Relaxed structures from a DFT study of interstitial Ta in BP (F-43m)

They can include metastable forms and reference structures, such as a clean host or a free molecule. Learned potentials proposed many of the starting structures, and made any amorphous part.

A periodic cell (B64P64Ta, net moment 1 μB), relaxed in r2SCAN with forces of up to 0.11 eV/Å left:
129
Lattice="-9.0723 0 9.0723 0 9.0723 9.0723 -9.0723 9.0723 0" pbc="T T T"
B -4.501 4.534 0.037
B -6.805 6.839 0.035
B -4.532 2.272 2.271
B -0.014 2.256 2.253
B -6.797 4.543 2.271
B -2.271 4.537 2.266
B -9.07 6.81 2.271
P -3.399 3.404 3.403
P -5.665 5.676 3.407
P -7.936 7.942 3.404
P -10.212 10.202 3.402
B -4.501 0.038 4.535
B -6.798 2.272 4.542
B -2.271 2.267 4.536
B -9.068 4.543 4.543
B -4.533 4.538 4.537
B -0.073 4.487 4.488
B -11.305 6.84 4.536
B -6.802 6.808 4.538
B -2.266 6.804 4.537
B -9.074 9.072 4.536
B -4.537 9.074 4.537
B -6.851 11.274 4.49
P -5.666 3.408 5.674
P -7.933 5.676 5.675
P -3.402 5.673 5.67
P -5.667 7.938 5.672
P -10.187 7.96 5.676
P -12.454 10.226 5.676
P -7.956 10.189 5.665
P -10.226 12.455 5.665
B -6.94 13.475 6.737
B -6.805 0.037 6.838
B -9.069 2.272 6.808
B -4.532 2.275 6.808
B -11.303 4.536 6.839
B -6.803 4.538 6.807
B -2.268 4.538 6.802
B -9.067 6.809 6.809
B -4.534 6.806 6.807
B -0.035 6.821 6.819
B -11.305 9.108 6.814
B -6.802 9.073 6.803
B -9.075 11.34 6.803
B -4.52 11.306 6.82
B -13.451 6.964 6.961
P -7.937 3.404 7.942
P -5.669 5.672 7.938
P -7.931 7.941 7.94
P -3.4 7.941 7.94
P -10.189 10.224 7.949
P -5.665 10.198 7.946
P -12.472 12.481 7.941
P -10.216 14.748 7.946
P -10.188 5.678 7.96
P -12.385 8.026 8.029
P -14.737 10.225 7.959
P -7.955 12.458 7.965
B -6.803 2.267 9.07
B -9.074 4.537 9.07
B -4.539 4.538 9.072
B -11.304 6.816 9.11
B -6.803 6.803 9.074
B -2.268 6.804 9.074
B -13.599 9.108 9.108
B -9.057 9.081 9.079
B -4.536 9.073 9.073
B -6.788 11.344 9.079
B -11.332 11.357 9.08
B -9.069 13.628 9.079
P -10.213 3.404 10.2
P -12.453 5.677 10.224
P -7.959 5.666 10.188
P -5.665 7.947 10.198
P -14.737 7.96 10.225
P -10.188 7.951 10.224
P -17.01 10.202 10.201
P -12.463 10.223 10.222
P -7.926 10.216 10.212
P -3.402 10.208 10.205
P -14.747 12.455 10.188
P -10.197 12.49 10.213
P -5.659 12.478 10.215
P -12.467 14.747 10.198
P -7.933 14.755 10.216
P -10.207 17.013 10.206
B -6.854 4.487 11.269
B -13.604 6.809 11.345
B -9.074 6.806 11.339
B -4.522 6.819 11.306
B -15.876 9.072 11.339
B -6.787 9.084 11.34
B -2.274 9.069 11.342
B -13.608 11.338 11.337
B -9.063 11.35 11.348
B -11.331 13.627 11.342
B -11.333 9.081 11.355
P -14.779 14.706 12.269
P -10.224 5.666 12.454
P -12.472 7.941 12.481
P -7.959 7.974 12.453
P -14.747 10.19 12.457
P -10.199 10.216 12.486
P -5.659 10.216 12.479
P -17.032 12.453 12.454
P -12.445 12.456 12.455
P -7.93 12.483 12.481
P -10.197 14.754 12.48
P -12.477 17.007 12.48
B -6.958 6.727 13.457
B -13.683 13.463 13.464
B -9.073 9.083 13.626
B -11.332 11.343 13.625
P -10.215 7.947 14.748
P -12.466 10.198 14.747
P -14.773 12.272 14.708
P -17.219 14.708 14.706
Ta -14.734 14.756 14.744
P -7.934 10.216 14.753
P -10.198 12.479 14.753
P -12.309 14.858 14.857
P -14.619 17.178 14.863
B -11.34 9.075 15.877
P -10.207 10.208 17.011
P -12.478 12.481 17.006
P -17.005 17.008 17.008
P -14.63 14.854 17.176
B -9.071 9.068 18.139
B -11.346 11.344 18.139

A periodic cell (B64P64Ta, charge +2, net moment 1 μB), relaxed in r2SCAN:
129
Lattice="-9.0723 0 9.0723 0 9.0723 9.0723 -9.0723 9.0723 0" pbc="T T T"
B -4.507 4.52 0.034
B -6.815 6.831 0.034
B -4.532 2.267 2.27
B -0.016 2.25 2.253
B -6.801 4.538 2.275
B -2.276 4.528 2.262
B -9.071 6.81 2.269
B -4.535 6.806 2.275
B -6.811 9.07 2.266
P -3.405 3.401 3.403
P -5.668 5.671 3.407
P -7.937 7.937 3.403
P -10.214 10.199 3.4
B -4.497 0.043 4.525
B -6.8 2.271 4.54
B -2.272 2.265 4.529
B -9.066 4.539 4.54
B -4.536 4.536 4.537
B -0.075 4.48 4.486
B -11.306 6.831 4.525
B -6.804 6.805 4.537
B -2.274 6.801 4.536
B -9.074 9.07 4.529
B -4.539 9.068 4.537
B -6.841 11.29 4.5
P -5.668 3.405 5.673
P -7.933 5.671 5.673
P -3.406 5.668 5.67
P -5.67 7.934 5.67
P -10.185 7.953 5.676
P -12.452 10.23 5.674
P -7.952 10.186 5.668
P -10.234 12.451 5.664
B -6.815 0.044 6.846
B -9.07 2.267 6.81
B -4.534 2.274 6.807
B -11.307 4.52 6.836
B -6.804 4.536 6.804
B -2.272 4.535 6.801
B -9.065 6.806 6.806
B -4.537 6.804 6.804
B -0.046 6.827 6.824
B -11.31 9.1 6.804
B -6.804 9.068 6.802
B -2.271 9.072 6.808
B -9.078 11.335 6.793
B -4.516 11.304 6.826
B -6.951 13.509 6.788
B -13.474 6.969 6.934
P -7.937 3.402 7.936
P -5.67 5.669 7.934
P -7.934 7.938 7.939
P -3.405 7.936 7.936
P -10.191 10.218 7.949
P -5.671 10.191 7.946
P -12.474 12.477 7.939
P -10.224 14.743 7.948
P -10.188 5.677 7.953
P -12.385 8.017 8.028
P -14.738 10.23 7.961
P -7.972 12.439 7.982
B -6.811 2.265 9.069
B -9.079 4.528 9.065
B -4.539 4.536 9.068
B -11.309 6.804 9.104
B -6.804 6.801 9.066
B -2.269 6.808 9.07
B -13.608 9.1 9.102
B -9.063 9.074 9.076
B -4.533 9.073 9.069
B -0.004 9.068 9.07
B -11.337 11.349 9.075
B -6.789 11.333 9.084
B -2.27 11.334 9.072
B -9.079 13.624 9.083
P -10.213 3.398 10.2
P -12.46 5.677 10.225
P -7.96 5.664 10.178
P -10.193 7.945 10.22
P -5.67 7.948 10.187
P -14.735 7.953 10.228
P -17.013 10.199 10.2
P -12.464 10.218 10.222
P -7.933 10.206 10.214
P -3.404 10.203 10.206
P -14.749 12.451 10.178
P -10.202 12.478 10.211
P -5.669 12.471 10.223
P -12.465 14.744 10.188
P -7.938 14.743 10.222
P -10.208 17.007 10.206
B -6.856 4.478 11.263
B -9.082 6.792 11.33
B -4.516 6.829 11.291
B -6.788 9.076 11.337
B -2.271 9.068 11.337
B -13.619 11.336 11.335
B -9.067 11.344 11.346
B -11.33 13.624 11.333
B -11.336 9.074 11.35
P -14.755 14.695 12.239
P -7.973 7.968 12.441
P -12.431 12.44 12.442
P -10.234 5.665 12.453
P -12.474 7.938 12.479
P -14.744 10.186 12.461
P -10.2 10.207 12.481
P -5.668 10.216 12.475
P -17.033 12.45 12.452
P -7.934 12.475 12.48
P -10.191 14.743 12.474
P -12.476 17.009 12.475
B -6.97 6.717 13.437
B -13.627 13.515 13.452
B -9.076 9.077 13.625
B -11.329 11.334 13.624
P -10.225 7.947 14.742
P -12.467 10.191 14.742
P -7.936 10.216 14.745
P -14.757 12.296 14.733
P -10.19 12.471 14.744
P -17.239 14.694 14.731
Ta -14.745 14.792 14.734
P -12.317 14.805 14.815
P -14.611 17.213 14.874
P -10.207 10.204 17.009
P -12.473 12.47 17.013
P -17.01 17.009 17.01
P -14.674 14.802 17.164

A periodic cell (B27P27Ta, charge +3), relaxed in HSE06:
55
Lattice="-6.8043 0 6.8043 0 6.8043 6.8043 -6.8043 6.8043 0" pbc="T T T"
B -2.25 2.253 0.035
B -4.556 4.549 0.033
B -6.806 6.804 0.022
B -6.767 4.553 2.249
B -2.254 0.024 2.26
B -4.533 2.269 2.282
B -0.029 2.255 2.257
B -2.272 4.532 2.283
B -4.555 6.772 2.253
P -3.404 3.401 3.403
P -5.665 5.664 3.399
P -7.945 7.945 3.4
B -2.272 2.27 4.537
B -4.533 4.532 4.538
B -6.806 6.803 4.513
B -6.772 2.24 4.585
B -8.936 4.621 4.589
B -11.363 6.823 4.58
B -2.242 6.774 4.582
B -4.639 8.951 4.595
B -6.83 11.361 4.584
P -5.666 3.402 5.665
P -7.896 5.723 5.716
P -3.4 5.662 5.664
P -10.206 7.944 5.662
P -5.723 7.886 5.717
P -7.943 10.201 5.664
B -4.572 2.235 6.762
B -6.802 4.519 6.81
B -2.234 4.567 6.762
B -9.092 6.812 6.814
B -4.518 6.797 6.811
B -6.811 9.085 6.814
P -10.22 10.218 7.691
P -7.944 3.413 7.946
P -10.196 5.662 7.944
P -5.706 5.705 7.907
P -12.475 7.937 7.942
P -7.912 7.907 7.914
P -3.413 7.943 7.945
P -5.664 10.194 7.943
P -7.937 12.472 7.942
B -4.567 4.547 8.891
B -9.04 9.068 8.909
B -6.806 6.806 9.101
P -7.942 5.663 10.203
P -5.665 7.942 10.205
Ta -10.195 10.193 10.187
P -10.258 7.746 10.269
P -12.639 10.183 10.259
P -7.74 10.251 10.265
P -10.184 12.635 10.254
P -7.937 7.936 12.486
P -12.478 12.475 12.489
P -10.212 10.204 12.614

A periodic cell (B27P27Ta, charge +2, net moment 1 μB), relaxed in HSE06:
55
Lattice="-6.8043 0 6.8043 0 6.8043 6.8043 -6.8043 6.8043 0" pbc="T T T"
B -2.246 2.247 0.026
B -4.548 4.547 0.027
B -0.056 2.218 2.23
B -4.567 6.765 2.246
B -4.528 2.269 2.281
B -2.27 4.531 2.276
B -6.778 4.553 2.268
B -9.039 6.823 2.265
P -3.398 3.401 3.404
P -5.668 5.668 3.407
P -7.939 7.931 3.404
B -4.533 4.532 4.539
B -6.784 6.819 4.539
B -4.668 8.984 4.529
B -9.075 9.07 4.54
B -6.782 2.249 4.569
B -0.032 4.552 4.557
B -11.351 6.823 4.568
B -2.252 6.781 4.558
B -8.933 4.677 4.664
P -5.672 3.405 5.664
P -7.862 5.741 5.747
P -3.402 5.667 5.663
P -10.21 7.937 5.664
P -5.685 7.922 5.718
P -7.941 10.206 5.665
B -4.577 2.223 6.757
B -6.789 4.531 6.826
B -2.253 4.551 6.775
B -9.082 6.821 6.826
B -4.51 6.8 6.82
B -6.804 9.096 6.818
B -6.809 13.588 6.805
P -10.219 10.171 7.72
P -7.943 3.402 7.935
P -10.201 5.666 7.94
P -5.686 5.697 7.922
P -12.489 7.92 7.923
P -7.909 7.923 7.921
P -5.661 10.203 7.95
P -7.942 12.462 7.941
P -3.399 7.938 7.952
B -4.693 4.438 8.916
B -9.09 9.007 8.937
B -6.8 6.805 9.1
P -7.944 5.667 10.204
P -10.23 7.775 10.2
P -5.659 7.939 10.206
P -12.692 10.159 10.184
Ta -10.213 10.271 10.199
P -7.791 10.265 10.281
P -10.077 12.652 10.323
P -7.937 7.931 12.473
P -12.471 12.462 12.464
P -10.14 10.256 12.611

A periodic cell (B27P27Ta, charge +1), relaxed in HSE06:
55
Lattice="-6.8043 0 6.8043 0 6.8043 6.8043 -6.8043 6.8043 0" pbc="T T T"
B -2.247 2.259 0.024
B -4.543 4.55 0.022
B -0.055 2.219 2.224
B -4.587 6.743 2.221
B -4.53 2.272 2.28
B -2.27 4.532 2.271
B -6.787 4.559 2.276
B -9.046 6.819 2.277
P -3.399 3.404 3.403
P -5.679 5.672 3.405
P -7.934 7.931 3.404
B -4.677 8.929 4.448
B -4.538 4.533 4.54
B -0.026 4.541 4.548
B -2.262 6.777 4.547
B -9.075 9.069 4.54
B -6.786 2.264 4.567
B -11.342 6.817 4.563
B -6.773 6.835 4.553
B -8.9 4.697 4.716
P -5.674 3.402 5.669
P -3.402 5.667 5.666
P -10.207 7.934 5.667
P -5.665 7.944 5.711
P -7.94 10.204 5.665
P -7.845 5.766 5.763
B -4.582 2.22 6.752
B -6.779 4.543 6.836
B -2.263 4.539 6.78
B -9.067 6.831 6.836
B -4.508 6.806 6.822
B -0.022 6.779 6.788
B -6.802 9.099 6.824
P -10.246 10.169 7.732
P -7.937 3.401 7.932
P -10.207 5.668 7.931
P -5.667 5.692 7.939
P -12.503 7.908 7.905
P -7.918 7.941 7.94
P -7.951 12.458 7.942
P -3.393 7.945 7.951
P -5.662 10.213 7.951
B -4.675 4.419 8.924
B -9.193 8.93 8.932
B -6.798 6.811 9.101
P -7.941 5.667 10.204
P -10.259 7.734 10.157
P -5.661 7.946 10.211
P -12.672 10.158 10.16
Ta -10.169 10.237 10.226
P -7.789 10.342 10.341
P -10.071 12.616 10.334
P -7.951 7.94 12.459
P -12.47 12.458 12.459
P -10.08 10.325 12.613

A periodic cell (B27P27Ta, net moment 1 μB), relaxed in HSE06:
55
Lattice="-6.8043 0 6.8043 0 6.8043 6.8043 -6.8043 6.8043 0" pbc="T T T"
B -2.251 2.262 0.023
B -4.545 4.551 0.024
B -0.05 2.225 2.235
B -4.578 6.752 2.232
B -4.533 2.27 2.277
B -2.272 4.531 2.273
B -6.785 4.561 2.271
B -9.045 6.822 2.272
P -3.401 3.402 3.404
P -5.678 5.673 3.401
P -7.934 7.928 3.401
B -4.54 4.533 4.54
B -0.024 4.537 4.549
B -2.264 6.779 4.548
B -4.661 8.941 4.479
B -9.074 9.066 4.54
B -6.789 2.269 4.56
B -11.338 6.818 4.56
B -6.778 6.828 4.553
B -8.917 4.687 4.699
P -5.676 3.399 5.669
P -3.4 5.667 5.666
P -10.207 7.93 5.669
P -5.671 7.937 5.705
P -7.94 10.206 5.667
P -7.854 5.747 5.754
B -4.572 2.228 6.755
B -6.78 4.542 6.838
B -2.261 4.54 6.78
B -9.064 6.825 6.837
B -4.513 6.804 6.822
B -0.016 6.788 6.791
B -6.803 9.093 6.822
P -10.241 10.17 7.743
P -7.938 3.396 7.934
P -10.212 5.668 7.934
P -5.667 5.687 7.941
P -12.493 7.919 7.913
P -7.92 7.941 7.943
P -3.39 7.941 7.945
P -5.667 10.216 7.944
P -7.947 12.464 7.937
B -4.675 4.433 8.934
B -9.162 8.942 8.949
B -6.797 6.809 9.102
P -7.94 5.666 10.208
P -10.249 7.749 10.161
P -5.662 7.943 10.218
P -12.661 10.163 10.164
Ta -10.204 10.219 10.203
P -7.794 10.33 10.306
P -10.07 12.618 10.321
P -7.951 7.943 12.458
P -12.47 12.46 12.459
P -10.1 10.317 12.617

A periodic cell (B27P27Ta, charge -1), relaxed in HSE06:
55
Lattice="-6.8043 0 6.8043 0 6.8043 6.8043 -6.8043 6.8043 0" pbc="T T T"
B -2.26 2.274 0.039
B -4.557 4.56 0.04
B -2.257 0.054 2.236
B -6.773 4.57 2.238
B -4.54 2.284 2.276
B -2.277 4.548 2.296
B -4.585 6.782 2.286
B -6.851 9.037 2.284
P -3.415 3.412 3.412
P -5.7 5.676 3.413
P -7.958 7.927 3.41
B -8.822 4.796 4.512
B -6.8 2.295 4.559
B -2.288 2.269 4.55
B -4.556 4.54 4.552
B -0.041 4.557 4.566
B -11.327 6.829 4.564
B -6.842 6.791 4.567
B -2.268 6.785 4.569
B -4.59 9 4.71
P -5.69 3.407 5.689
P -3.419 5.674 5.679
P -10.221 7.941 5.69
P -5.732 7.904 5.686
P -7.962 10.211 5.68
P -7.909 5.71 5.786
B -4.577 2.241 6.784
B -2.29 4.543 6.807
B -4.536 6.823 6.815
B -0.014 6.808 6.799
B -6.811 9.098 6.818
B -6.794 4.55 6.865
B -9.085 6.83 6.865
P -10.269 10.188 7.805
P -5.676 5.711 7.946
P -12.5 7.931 7.942
P -7.928 7.96 7.948
P -3.398 7.96 7.933
P -5.67 10.232 7.936
P -7.955 12.479 7.932
P -7.943 3.407 7.961
P -10.226 5.683 7.962
B -4.746 4.432 8.944
B -9.159 8.93 8.998
B -6.807 6.828 9.112
P -7.946 5.684 10.232
P -10.208 7.786 10.178
P -5.666 7.956 10.223
P -12.659 10.234 10.154
Ta -10.198 10.263 10.241
P -7.776 10.371 10.268
P -10.035 12.663 10.294
P -7.955 7.964 12.468
P -12.468 12.476 12.466
P -10.319 10.114 12.646

A periodic cell (B27P27Ta, charge -3), relaxed in HSE06:
55
Lattice="-6.8043 0 6.8043 0 6.8043 6.8043 -6.8043 6.8043 0" pbc="T T T"
B -2.259 2.247 0.046
B -2.267 0.02 2.264
B -4.533 2.261 2.273
B -0.016 2.275 2.28
B -6.781 4.539 2.279
B -2.265 4.541 2.276
B -4.573 6.76 2.251
P -3.397 3.399 3.391
P -5.684 5.669 3.396
P -7.941 7.935 3.398
B -4.543 4.528 4.534
B -6.806 6.81 4.544
B -9.072 9.075 4.547
B -6.772 2.237 4.553
B -0.028 4.57 4.566
B -11.328 6.821 4.564
B -8.905 4.492 4.766
B -4.678 9.201 4.775
P -5.684 3.393 5.661
P -7.945 5.715 5.694
P -3.402 5.665 5.655
P -10.2 7.943 5.673
P -5.67 7.933 5.662
P -7.927 10.204 5.669
B -4.572 2.259 6.765
B -11.325 4.56 6.838
B -6.815 4.551 6.795
B -9.049 6.827 6.825
B -4.532 6.796 6.804
B -6.774 9.07 6.8
B -9.063 11.322 6.781
B -6.818 13.604 6.815
P -10.15 10.088 7.769
P -7.936 3.409 7.927
P -10.191 5.69 7.926
P -5.679 5.665 7.891
P -12.486 7.948 7.936
P -7.867 7.915 7.9
P -3.401 7.928 7.929
P -5.66 10.204 7.922
P -7.953 12.452 7.945
B -9.17 8.805 8.829
B -6.778 6.795 9.065
B -4.682 4.715 9.153
P -10.152 7.776 10.052
P -10.274 12.608 10.129
P -7.93 5.676 10.203
P -5.658 7.927 10.212
P -12.613 10.232 10.232
Ta -10.172 10.18 10.172
P -7.782 10.301 10.334
B -9.072 6.79 11.324
P -7.957 7.939 12.459
P -12.458 12.474 12.473
P -10.19 10.201 12.634

A periodic cell (B27P27Ta, charge +5), relaxed in HSE06:
55
Lattice="-6.8043 0 6.8043 0 6.8043 6.8043 -6.8043 6.8043 0" pbc="T T T"
B -2.247 2.223 0.028
B -4.579 4.556 0.028
B -2.255 0.022 2.237
B -0.048 2.23 2.234
B -6.779 4.548 2.235
B -4.572 6.756 2.236
B -2.283 4.518 2.263
P -3.413 3.389 3.383
P -5.669 5.644 3.393
P -7.962 7.938 3.393
B -2.286 2.264 4.519
B -4.54 4.515 4.519
B -6.814 6.792 4.482
B -4.587 0.021 4.57
B -6.782 2.216 4.57
B -8.994 4.6 4.591
B -0.045 4.562 4.569
B -2.239 6.757 4.571
B -4.633 8.985 4.589
P -5.672 3.398 5.642
P -3.423 5.646 5.644
P -10.207 7.936 5.643
P -7.958 10.185 5.643
P -7.901 5.706 5.696
P -5.726 7.88 5.694
B -4.578 2.226 6.762
B -6.814 4.496 6.787
B -2.248 4.551 6.763
B -9.109 6.793 6.788
B -4.522 6.791 6.788
B -6.815 9.087 6.787
B -6.815 13.595 6.819
P -10.218 10.193 7.722
P -7.956 3.402 7.931
P -10.203 5.651 7.932
P -5.73 5.706 7.868
P -12.485 7.926 7.931
P -7.9 7.877 7.868
P -3.426 7.933 7.932
P -5.674 10.181 7.931
P -7.95 12.461 7.932
B -4.631 4.598 8.961
B -8.999 8.986 8.961
B -6.815 6.792 9.078
B -4.543 9.065 9.067
P -7.956 5.65 10.177
P -10.202 7.72 10.197
P -5.674 7.934 10.178
P -12.69 10.208 10.193
Ta -10.214 10.198 10.208
P -7.747 10.179 10.195
P -10.232 12.665 10.198
P -7.939 7.914 12.479
P -12.496 12.472 12.479
P -10.216 10.195 12.675

A periodic cell (B27P27Ta, charge -2, net moment 1 μB), relaxed in HSE06:
55
Lattice="-6.8043 0 6.8043 0 6.8043 6.8043 -6.8043 6.8043 0" pbc="T T T"
B -2.266 2.277 0.038
B -4.552 4.552 0.04
B -2.251 0.062 2.236
B -6.77 4.575 2.239
B -4.538 2.288 2.278
B -2.278 4.547 2.3
B -4.587 6.777 2.289
B -6.851 9.042 2.29
P -3.409 3.417 3.419
P -5.706 5.676 3.416
P -7.956 7.928 3.413
B -8.815 4.815 4.518
B -6.802 2.303 4.553
B -4.558 4.541 4.553
B -0.032 4.552 4.563
B -11.326 6.83 4.554
B -6.838 6.797 4.575
B -2.272 6.789 4.567
B -9.089 9.072 4.554
B -4.607 8.983 4.692
P -5.69 3.41 5.687
P -3.419 5.673 5.682
P -10.221 7.941 5.686
P -5.726 7.908 5.689
P -7.958 10.213 5.681
P -7.909 5.717 5.792
B -4.579 2.241 6.781
B -2.287 4.541 6.812
B -4.54 6.82 6.828
B -6.814 9.093 6.83
B -6.788 4.557 6.865
B -9.077 6.839 6.864
P -10.263 10.186 7.797
P -12.5 7.932 7.944
P -3.4 7.962 7.934
P -5.673 10.23 7.937
P -7.95 12.485 7.93
P -7.942 3.412 7.958
P -10.218 5.685 7.957
P -5.673 5.698 7.953
P -7.937 7.961 7.958
B -4.77 4.397 8.935
B -9.214 8.878 8.976
B -6.802 6.828 9.11
P -7.95 5.681 10.232
P -10.223 7.793 10.19
P -5.665 7.963 10.214
P -12.638 10.215 10.177
Ta -10.167 10.284 10.238
P -7.779 10.393 10.276
P -10.026 12.664 10.29
P -7.96 7.972 12.458
P -12.46 12.472 12.459
P -10.324 10.104 12.628
B -6.815 6.813 13.593

A periodic cell (B27P27Ta, charge +4, net moment 1 μB), relaxed in HSE06:
55
Lattice="-6.8043 0 6.8043 0 6.8043 6.8043 -6.8043 6.8043 0" pbc="T T T"
B -2.242 2.243 0.038
B -4.561 4.557 0.037
B -6.804 6.803 0.022
B -6.767 4.557 2.249
B -2.248 0.029 2.252
B -0.034 2.246 2.251
B -4.532 2.27 2.28
B -2.271 4.531 2.279
B -4.557 6.771 2.251
P -3.402 3.401 3.398
P -5.66 5.659 3.402
P -7.949 7.947 3.402
B -2.274 2.273 4.535
B -4.53 4.528 4.535
B -6.805 6.803 4.501
B -4.566 0.027 4.582
B -6.77 2.235 4.585
B -8.96 4.621 4.596
B -0.031 4.564 4.584
B -2.237 6.772 4.583
B -4.638 8.97 4.598
P -5.662 3.407 5.662
P -7.889 5.722 5.713
P -3.407 5.659 5.662
P -10.2 7.946 5.662
P -5.723 7.883 5.714
P -7.947 10.198 5.662
B -4.568 2.237 6.771
B -6.804 4.512 6.807
B -2.236 4.564 6.771
B -9.096 6.805 6.808
B -4.513 6.8 6.807
B -6.806 9.094 6.808
P -10.211 10.21 7.723
P -7.945 3.411 7.946
P -10.196 5.661 7.946
P -5.714 5.713 7.893
P -12.476 7.936 7.942
P -7.898 7.895 7.896
P -3.413 7.945 7.946
P -5.663 10.194 7.945
P -7.936 12.473 7.942
B -4.598 4.581 8.937
B -9.01 9.027 8.948
B -6.805 6.803 9.097
P -7.944 5.662 10.198
P -10.221 7.745 10.238
P -5.664 7.943 10.198
P -12.662 10.197 10.232
Ta -10.21 10.202 10.219
P -7.741 10.218 10.234
P -10.199 12.659 10.232
P -7.932 7.932 12.488
P -12.48 12.477 12.489
P -10.208 10.203 12.653

A periodic cell (B27P27Ta, charge +3, net moment 2 μB), relaxed in HSE06:
55
Lattice="-6.8043 0 6.8043 0 6.8043 6.8043 -6.8043 6.8043 0" pbc="T T T"
B -2.246 2.247 0.027
B -4.559 4.554 0.029
B -6.804 6.802 0.006
B -2.236 0.033 2.252
B -0.037 2.235 2.251
B -4.532 2.271 2.277
B -2.272 4.529 2.278
B -6.768 4.566 2.251
B -4.569 6.768 2.252
P -3.402 3.4 3.401
P -5.667 5.665 3.406
P -7.942 7.939 3.407
B -2.272 2.271 4.538
B -4.532 4.53 4.539
B -6.804 6.802 4.528
B -4.562 0.03 4.566
B -6.773 2.241 4.569
B -0.033 4.559 4.569
B -8.951 4.651 4.585
B -2.242 6.772 4.566
B -4.656 8.955 4.587
P -5.666 3.403 5.664
P -7.894 5.712 5.73
P -3.404 5.663 5.663
P -10.205 7.942 5.663
P -5.715 7.892 5.729
P -7.943 10.201 5.664
B -4.565 2.239 6.775
B -6.799 4.513 6.817
B -2.239 4.562 6.775
B -9.094 6.809 6.816
B -4.514 6.796 6.817
B -6.809 9.092 6.817
P -10.206 10.204 7.739
P -7.944 3.403 7.945
P -10.203 5.662 7.945
P -5.701 5.7 7.907
P -12.479 7.933 7.935
P -7.907 7.904 7.906
P -3.405 7.943 7.945
P -5.665 10.201 7.945
P -7.934 12.477 7.935
B -4.599 4.581 8.966
B -9.005 9.026 8.965
B -6.804 6.802 9.096
P -7.944 5.663 10.199
P -10.242 7.752 10.232
P -5.665 7.943 10.2
P -12.662 10.175 10.227
Ta -10.202 10.206 10.211
P -7.753 10.233 10.226
P -10.171 12.659 10.232
P -7.936 7.935 12.473
P -12.477 12.474 12.472
P -10.208 10.204 12.631

A periodic cell (B27P27Ta, charge +1, net moment 2 μB), relaxed in HSE06:
55
Lattice="-6.8043 0 6.8043 0 6.8043 6.8043 -6.8043 6.8043 0" pbc="T T T"
B -4.565 4.544 0.026
B -2.25 0.014 2.246
B -0.062 2.211 2.233
B -6.786 4.548 2.25
B -4.568 6.772 2.248
B -2.281 4.521 2.268
P -3.41 3.387 3.392
P -5.676 5.661 3.391
P -7.951 7.914 3.39
B -2.281 2.251 4.53
B -4.544 4.522 4.527
B -0.043 4.539 4.548
B -6.807 6.794 4.529
B -2.268 6.775 4.545
B -4.557 0.01 4.554
B -6.795 2.245 4.55
B -8.973 4.661 4.628
B -4.649 9.006 4.591
P -5.681 3.391 5.654
P -7.885 5.692 5.723
P -3.412 5.657 5.652
P -10.222 7.919 5.655
P -5.704 7.899 5.693
P -7.951 10.193 5.654
B -4.575 2.216 6.75
B -6.798 4.517 6.819
B -2.263 4.538 6.764
B -9.088 6.797 6.811
B -4.527 6.789 6.806
B -0.014 6.783 6.793
B -2.261 9.044 6.823
B -6.812 9.076 6.803
P -10.217 10.157 7.726
P -7.952 3.387 7.928
P -10.217 5.66 7.934
P -5.693 5.68 7.912
P -12.494 7.918 7.917
P -7.919 7.907 7.906
P -3.406 7.925 7.934
P -5.677 10.198 7.935
P -7.953 12.458 7.923
B -4.707 4.442 8.916
B -9.041 9.003 8.954
B -6.809 6.791 9.086
B -4.542 9.061 9.071
P -7.953 5.658 10.198
P -10.219 7.795 10.184
P -5.672 7.926 10.198
P -12.693 10.154 10.177
P -7.808 10.224 10.21
Ta -10.249 10.258 10.174
P -10.087 12.648 10.301
P -7.953 7.929 12.459
P -12.483 12.455 12.454
P -10.209 10.208 12.615

A periodic cell (B27P27Ta, charge +2, net moment 3 μB), relaxed in HSE06:
55
Lattice="-6.8043 0 6.8043 0 6.8043 6.8043 -6.8043 6.8043 0" pbc="T T T"
B -2.244 2.242 0.039
B -4.561 4.558 0.039
B -6.804 6.802 0.014
B -2.244 0.03 2.253
B -0.031 2.242 2.252
B -4.533 2.269 2.277
B -2.271 4.531 2.277
B -6.774 4.558 2.253
B -4.561 6.77 2.253
P -3.402 3.4 3.4
P -5.667 5.664 3.4
P -7.942 7.941 3.4
B -2.271 2.27 4.537
B -4.533 4.53 4.538
B -6.804 6.803 4.52
B -4.56 0.028 4.572
B -6.778 2.243 4.571
B -8.986 4.621 4.621
B -0.027 4.558 4.57
B -2.244 6.773 4.572
B -4.62 8.983 4.62
P -5.666 3.401 5.664
P -7.897 5.708 5.704
P -3.405 5.663 5.665
P -10.204 7.942 5.665
P -5.711 7.898 5.703
P -7.943 10.203 5.664
B -4.56 2.243 6.781
B -6.804 4.516 6.809
B -2.244 4.557 6.781
B -9.089 6.802 6.809
B -4.519 6.803 6.809
B -6.804 9.089 6.809
P -10.206 10.205 7.761
P -7.941 3.401 7.941
P -10.205 5.665 7.942
P -5.706 5.704 7.898
P -12.475 7.935 7.938
P -7.902 7.901 7.898
P -3.403 7.94 7.942
P -5.668 10.204 7.942
P -7.937 12.474 7.938
B -4.616 4.616 8.98
B -8.993 8.991 8.979
B -6.804 6.803 9.096
P -7.943 5.663 10.205
P -10.21 7.758 10.205
P -5.666 7.942 10.206
P -12.65 10.202 10.201
Ta -10.205 10.207 10.208
P -7.764 10.207 10.201
P -10.203 12.651 10.204
P -7.937 7.934 12.481
P -12.476 12.474 12.48
P -10.206 10.204 12.659
